Relaxed structures: InNbO4

In InNbO4, one In atom in 4 was replaced by Fe or Bi. All runs used one cell of 24 atoms, in which the atoms and the lattice relaxed.

Fe substituting for In in InNbO4 (P2/c), 1 in 4, spin-polarized, relaxed in HSE06:
24
Lattice="-4.7058 0 -5.1157 4.8737 0 -5.0846 4.7898 -5.7589 0.0156" pbc="T T T"
Nb 2.542 -3.915 -8.917
In 0.148 -1.019 -8.861
O 3.803 -5.014 -8.052
O 3.543 -2.259 -7.983
O 1.473 -3.462 -7.341
O 1.262 -0.658 -7.075
Fe 4.895 -4.694 -6.36
Nb 2.517 -1.855 -6.381
O -1.052 -0.658 -5.675
O 3.561 -3.556 -5.451
O 3.731 -0.702 -5.548
O -1.263 -3.462 -5.409
O 1.465 -2.315 -4.778
O 5.986 -5.014 -4.667
O 6.247 -2.259 -4.737
O 1.232 -5.086 -4.595
In 0.062 -1.019 -3.889
Nb 2.458 -3.91 -3.817
O 3.684 -5.086 -3.039
O 3.451 -2.315 -2.857
O 1.354 -3.556 -2.184
O 1.185 -0.702 -2.086
In 4.811 -4.737 -1.259
Nb 2.399 -1.855 -1.253

Fe substituting for In in InNbO4 (P2/c), 1 in 4, spin-polarized, relaxed in PBEsol:
24
Lattice="-4.715 0 -5.1204 4.8688 0 -5.0759 4.7919 -5.7673 0.0222" pbc="T T T"
Nb 2.53 -3.925 -8.911
In 0.137 -1.015 -8.847
O 3.8 -5.024 -8.032
O 3.538 -2.271 -7.983
O 1.461 -3.461 -7.328
O 1.255 -0.647 -7.066
Fe 4.888 -4.674 -6.35
Nb 2.508 -1.856 -6.38
O -1.063 -0.647 -5.679
O 3.724 -0.698 -5.529
O 3.566 -3.561 -5.448
O -1.269 -3.461 -5.418
O 1.452 -2.332 -4.772
O 5.976 -5.024 -4.669
O 6.238 -2.271 -4.718
O 1.229 -5.107 -4.597
In 0.055 -1.015 -3.898
Nb 2.454 -3.913 -3.813
O 3.679 -5.107 -3.028
O 3.455 -2.332 -2.853
O 1.341 -3.561 -2.177
O 1.183 -0.698 -2.096
In 4.811 -4.751 -1.252
Nb 2.4 -1.856 -1.245

Fe substituting for In in InNbO4 (P2/c), 1 in 4, spin-polarized, relaxed in r2SCAN:
24
Lattice="-4.725 0 -5.1334 4.8804 0 -5.0901 4.8027 -5.7693 0.0216" pbc="T T T"
Nb 2.537 -3.932 -8.935
In 0.137 -1.02 -8.878
O 3.806 -5.033 -8.059
O 3.549 -2.267 -7.998
O 1.462 -3.464 -7.355
O 1.256 -0.648 -7.094
Fe 4.9 -4.692 -6.368
Nb 2.515 -1.849 -6.396
O -1.062 -0.648 -5.685
O 3.574 -3.562 -5.459
O 3.733 -0.691 -5.547
O -1.268 -3.464 -5.425
O 1.457 -2.326 -4.788
O 5.994 -5.033 -4.677
O 6.25 -2.267 -4.738
O 1.231 -5.109 -4.611
In 0.058 -1.02 -3.901
Nb 2.46 -3.924 -3.823
O 3.689 -5.109 -3.035
O 3.462 -2.326 -2.858
O 1.345 -3.562 -2.187
O 1.186 -0.691 -2.099
In 4.822 -4.746 -1.256
Nb 2.404 -1.849 -1.25

Bi substituting for In in InNbO4 (P2/c), 1 in 4, relaxed in HSE06:
24
Lattice="-4.7871 0 -5.1604 5.062 0 -5.2249 4.9245 -5.8169 -0.0323" pbc="T T T"
In 0.237 -1.087 -9.17
Nb 2.703 -3.927 -9.103
O 3.943 -5.166 -8.464
O 3.747 -2.362 -8.082
O 1.65 -3.537 -7.452
O 1.386 -0.75 -7.364
Bi 5.096 -4.695 -6.523
Nb 2.587 -1.877 -6.491
O 3.88 -0.704 -5.79
O -1.042 -0.75 -5.618
O -1.307 -3.537 -5.53
O 3.6 -3.413 -5.446
O 6.446 -2.362 -4.964
O 1.507 -2.263 -4.9
O 1.31 -5.093 -4.691
O 6.25 -5.166 -4.582
Nb 2.565 -3.932 -3.911
In 0.106 -1.087 -3.811
O 3.821 -5.093 -3.131
O 3.623 -2.263 -2.921
O 1.53 -3.413 -2.376
O 1.251 -0.704 -2.031
In 4.959 -4.745 -1.33
Nb 2.544 -1.877 -1.33

Bi substituting for In in InNbO4 (P2/c), 1 in 4, relaxed in PBEsol:
24
Lattice="-4.7962 0 -5.1629 5.0676 0 -5.2236 4.9319 -5.8133 -0.0304" pbc="T T T"
In 0.235 -1.088 -9.175
Nb 2.703 -3.924 -9.103
O 3.947 -5.179 -8.461
O 3.753 -2.371 -8.079
O 1.646 -3.527 -7.453
O 1.381 -0.736 -7.368
Bi 5.101 -4.69 -6.522
Nb 2.586 -1.873 -6.49
O 3.883 -0.687 -5.791
O -1.042 -0.736 -5.615
O -1.307 -3.527 -5.53
O 3.61 -3.4 -5.447
O 6.45 -2.371 -4.965
O 1.504 -2.274 -4.896
O 1.309 -5.103 -4.693
O 6.256 -5.179 -4.583
Nb 2.568 -3.931 -3.91
In 0.104 -1.088 -3.808
O 3.826 -5.103 -3.127
O 3.631 -2.274 -2.924
O 1.525 -3.4 -2.373
O 1.253 -0.687 -2.029
In 4.966 -4.739 -1.329
Nb 2.549 -1.873 -1.331

Bi substituting for In in InNbO4 (P2/c), 1 in 4, relaxed in r2SCAN:
24
Lattice="-4.804 0 -5.1753 5.0774 0 -5.2377 4.9407 -5.8175 -0.0312" pbc="T T T"
In 0.236 -1.091 -9.196
Nb 2.71 -3.936 -9.127
O 3.954 -5.185 -8.478
O 3.763 -2.369 -8.098
O 1.648 -3.534 -7.475
O 1.388 -0.733 -7.391
Bi 5.112 -4.683 -6.539
Nb 2.591 -1.867 -6.507
O 3.892 -0.688 -5.802
O -1.046 -0.733 -5.626
O -1.306 -3.534 -5.542
O 3.617 -3.404 -5.452
O 6.46 -2.369 -4.98
O 1.502 -2.271 -4.917
O 1.311 -5.11 -4.708
O 6.269 -5.185 -4.601
Nb 2.573 -3.945 -3.92
In 0.106 -1.091 -3.82
O 3.835 -5.11 -3.133
O 3.644 -2.271 -2.924
O 1.529 -3.404 -2.389
O 1.254 -0.688 -2.039
In 4.975 -4.743 -1.333
Nb 2.555 -1.867 -1.334
